Relaxed structures: Be2ZnSe3

In Be2ZnSe3, a fraction x of the Zn atoms was replaced by Cd. Every composition used one cell of 12 atoms with 2 of these sites, and the atoms and the lattice relaxed.

Be2ZnSe3 (Cc), relaxed in PBEsol+D3(BJ) (GPAW):
{"group": "Cc", "cell": {"a": 6.419, "b": 11.153, "c": 6.406, "beta": 109.11}, "sites": [["Be", "4a", 0.0007, 0.4169, 0.0014], ["Be", "4a", 0.0016, 0.2546, 0.5022], ["Se", "4a", 0.1043, 0.4184, 0.3675], ["Se", "4a", 0.1353, 0.2624, 0.8697], ["Se", "4a", 0.1397, 0.0954, 0.3934], ["Zn", "4a", 0.4999, 0.4137, 0.4991]]}

Be2ZnSe3 (Cc), relaxed in OFR2 (VASP):
{"group": "Cc", "cell": {"a": 6.494, "b": 11.279, "c": 6.483, "beta": 109.13}, "sites": [["Be", "4a", 0.4981, 0.2456, 0.9982], ["Be", "4a", 0.4997, 0.0833, 0.4989], ["Se", "4a", 0.3607, 0.405, 0.1072], ["Se", "4a", 0.3652, 0.2382, 0.6301], ["Se", "4a", 0.3947, 0.0816, 0.1321], ["Zn", "4a", 0.4999, 0.414, 0.5003]]}

Be2ZnSe3 (Cc), relaxed in HISS (our DFT code):
{"group": "Cc", "cell": {"a": 6.495, "b": 11.285, "c": 6.482, "beta": 109.09}, "sites": [["Be", "4a", 0.0001, 0.4167, 0.999], ["Be", "4a", 0.4978, 0.2455, 0.9983], ["Se", "4a", 0.36, 0.4045, 0.1064], ["Se", "4a", 0.3647, 0.2375, 0.6304], ["Se", "4a", 0.3958, 0.0816, 0.1323], ["Zn", "4a", 0.4999, 0.4136, 0.5003]]}

Be4ZnCdSe6 (P1), relaxed in PBEsol (our DFT code):
12
Lattice="-6.5835 -0.0091 -0.0118 3.3147 5.6904 -0.0105 1.0573 -1.8391 -6.1696" pbc="T T T"
Be -1.394 0.522 -6.17
Be 1.85 2.382 -6.163
Se -1.42 0.631 -3.917
Se 1.82 2.267 -3.899
Se -1.237 4.339 -3.653
Be -3.505 0.531 -3.08
Be -0.288 2.418 -3.085
Zn 2.962 4.277 -3.105
Se -0.405 2.563 -0.853
Se -3.267 0.474 -0.836
Se -3.716 4.021 -0.707
Cd -5.727 0.464 -0.045

Be4ZnCdSe6 (P1), relaxed in r2SCAN (our DFT code):
12
Lattice="-6.6323 -0.0098 -0.0132 3.3398 5.7318 -0.0115 1.0637 -1.8505 -6.211" pbc="T T T"
Be -1.408 0.528 -6.216
Be 1.866 2.4 -6.209
Se -1.429 0.633 -3.942
Se 1.835 2.289 -3.924
Se -1.249 4.371 -3.682
Be -3.528 0.53 -3.101
Be -0.292 2.443 -3.105
Zn 2.984 4.307 -3.125
Se -0.407 2.582 -0.856
Se -3.294 0.478 -0.84
Se -3.743 4.05 -0.716
Cd -5.77 0.466 -0.05

Be4ZnCdSe6 (P1), relaxed in PBEsol+D3(BJ) (GPAW):
12
Lattice="-6.5255 -0.0103 -0.0124 3.2866 5.6402 -0.0111 1.047 -1.8213 -6.1107" pbc="T T T"
Be -1.38 0.516 -6.108
Be 1.831 2.362 -6.1
Se -1.407 0.627 -3.878
Se 1.804 2.249 -3.86
Se -1.226 4.303 -3.621
Be -3.475 0.531 -3.051
Be -0.285 2.396 -3.057
Zn 2.938 4.243 -3.08
Se -3.237 0.468 -0.827
Se -0.401 2.539 -0.845
Se -3.684 3.982 -0.704
Cd -5.676 0.455 -0.052

Be4ZnCdSe6 (P1), relaxed in OFR2 (VASP):
12
Lattice="-6.6076 -0.0092 -0.0119 3.3269 5.711 -0.0102 1.0611 -1.846 -6.1905" pbc="T T T"
Be -1.4 0.524 -6.192
Be 1.859 2.39 -6.184
Se -1.422 0.628 -3.927
Se 1.83 2.281 -3.909
Se -1.249 4.355 -3.666
Be -3.517 0.531 -3.09
Be -0.29 2.43 -3.094
Zn 2.973 4.292 -3.116
Se -0.405 2.571 -0.853
Se -3.281 0.476 -0.837
Se -3.728 4.036 -0.716
Cd -5.748 0.463 -0.047

Be4ZnCdSe6 (P1), relaxed in HISS (our DFT code):
12
Lattice="-6.6054 -0.0088 -0.0128 3.3255 5.7089 -0.0113 1.06 -1.8438 -6.1888" pbc="T T T"
Be -1.403 0.527 -6.194
Be 1.858 2.39 -6.187
Se -1.425 0.633 -3.929
Se 1.826 2.275 -3.912
Se -1.239 4.353 -3.669
Be -3.514 0.529 -3.091
Be -0.291 2.431 -3.095
Zn 2.972 4.289 -3.113
Se -0.405 2.569 -0.853
Se -3.285 0.477 -0.837
Se -3.726 4.039 -0.709
Cd -5.746 0.468 -0.044

Be2CdSe3 (Cc), relaxed in OFR2 (VASP):
{"group": "Cc", "cell": {"a": 6.656, "b": 11.644, "c": 6.586, "beta": 108.16}, "sites": [["Be", "4a", 0.0018, 0.4159, 0.9978], ["Be", "4a", 0.4957, 0.2414, 0.9958], ["Cd", "4a", 0.0031, 0.0871, 0.0083], ["Se", "4a", 0.3488, 0.3933, 0.095], ["Se", "4a", 0.3545, 0.2274, 0.6326], ["Se", "4a", 0.4146, 0.0793, 0.1372]]}

Be2CdSe3 (Cc), relaxed in HISS (our DFT code):
{"group": "Cc", "cell": {"a": 6.654, "b": 11.634, "c": 6.589, "beta": 108.2}, "sites": [["Be", "4a", 0.0022, 0.416, 0.9982], ["Be", "4a", 0.4955, 0.2416, 0.9965], ["Cd", "4a", 0.0026, 0.0875, 0.0069], ["Se", "4a", 0.3489, 0.3937, 0.0947], ["Se", "4a", 0.3552, 0.2276, 0.6331], ["Se", "4a", 0.414, 0.0795, 0.1373]]}
